Re3PtS4Te4 (R3m)

The starting structure is that of ReSTe (F-43m), with 1/4 of the Re replaced by Pt in one ordered arrangement.

Structure relaxed by r2SCAN in the program VASP. Also run on that structure: the hybrid HSE06 (VASP). Relaxed separately: PBEsol (GPAW) and the machine-learned potential MACE-MPA-0.

Computing times, on virtual CPUs of a shared Intel Xeon server
Method | k-points | One run
r2SCAN (VASP) | 6×6×6 | not given
r2SCAN (GPAW) | 6×6×6 | 5.8 min on 8 CPUs
PBEsol (GPAW) | 6×6×6 | 2.6 min on 4 CPUs
HSE06 (VASP) | 6×6×6 | not given
MACE-MPA-0 | n/a | under 1 s on 1 CPU
One run is the wall time to compute the 12-atom cell from scratch, at fixed geometry with those k-points, plus any analysis of its bands, orbitals and charges, which differs between methods. HSE06 (VASP) takes its exact exchange from every second k-point along each axis.

The formation energy's elemental references include the S8 molecule. HSE06 tends to make a metal's bands too wide and its moments too large, so a GGA is often nearer to measurement. The density of states is a broadened average over interpolated bands, and can be 20% or more from the value at the Fermi level itself.

The crystal is trigonal (R3m). Its primitive cell in fractional coordinates:
a, b, c = 7.759, 7.759, 7.759 Å; α, β, γ = 53.59°, 53.59°, 53.59°
S 0.8718 0.8718 0.8718
S 0.8907 0.3401 0.8907
S 0.8907 0.8907 0.3401
S 0.3401 0.8907 0.8907
Te 0.8828 0.3798 0.3798
Te 0.3798 0.3798 0.8828
Te 0.3798 0.8828 0.3798
Te 0.3623 0.3623 0.3623
Re 0.0883 0.7015 0.0883
Re 0.0883 0.0883 0.7015
Re 0.7015 0.0883 0.0883
Pt 0.1239 0.1239 0.1239

Method | Formation energy (eV/atom) | Volume per atom (Å³) | Bulk modulus (GPa) | Density of states within 0.4 eV of E_F (states/eV per atom)
r2SCAN | −0.368 | 23.40 | n/a | 0.39
HSE06 | n/a | n/a | n/a | 0.32
PBEsol | −0.352 | 22.71 | n/a | 0.39
MACE-MPA-0 | −0.324 | 23.18 | 44 | n/a

It has no band gap in r2SCAN, and the states at the Fermi level are mainly Re d and Te p. It has none in HSE06 either.

At 0 K, MACE-MPA-0 finds no imaginary vibration at the zone centre.